Relaxed structures: YNbO4

One point defect at a time was put into YNbO4: Y-on-Nb antisite; Y interstitial; H interstitial. The perfect cell has 24 atoms. Its lattice was held, and the atoms relaxed.

A neutral Y interstitial in YNbO4 (P2/c), 24-atom cell, spin-polarized, relaxed in PBEsol:
25
Lattice="4.8013 0 5.0046 -5.0827 5.3956 0.2705 -5.0827 -5.3956 0.2705" pbc="T T T"
Y -3.632 -1.315 0.193
Nb -6.139 1.6 0.417
Y -8.715 -1.263 0.464
O 0.138 0.443 0.919
O -4.993 0.297 1.107
O -2.413 -2.943 1.293
O -2.469 2.392 1.264
O -5.049 2.986 1.669
O -5.126 -2.42 1.771
O -2.544 -0.476 1.967
O -7.463 -0.286 2.068
Nb -1.232 -1.708 2.696
Y -1.232 1.155 2.696
Y -3.526 -4.098 2.813
Y -4.021 1.298 2.848
Nb -6.315 -1.44 2.966
O 0.08 -0.476 3.424
O -5.166 -0.286 3.865
O -2.42 2.975 3.891
O -2.497 -2.409 3.993
O -0.051 -2.943 4.099
O 0.006 2.392 4.128
O 2.529 0.297 4.284
O -2.602 0.443 4.472
Nb -1.408 -3.796 5.245
